Relaxed structures: Ca2ZrTiO6

In Ca2ZrTiO6, every Ca atom was replaced by Mg, Sr or Pb. Each began in the structure of Ca2ZrTiO6, and the atoms and the lattice relaxed within its symmetry.

Mg2ZrTiO6 (P4/mmm), unstable to distortion according to a learned potential, relaxed in PBE (Quantum ESPRESSO):
{"group": "P4/mmm", "cell": {"a": 3.998, "c": 7.927}, "sites": [["Mg", "2h", 0.5, 0.5, 0.2836], ["O", "2e", 0, 0.5, 0.5], ["O", "2f", 0, 0.5, 0], ["O", "2g", 0, 0, 0.2643], ["Ti", "1b", 0, 0, 0.5], ["Zr", "1a", 0, 0, 0]]}
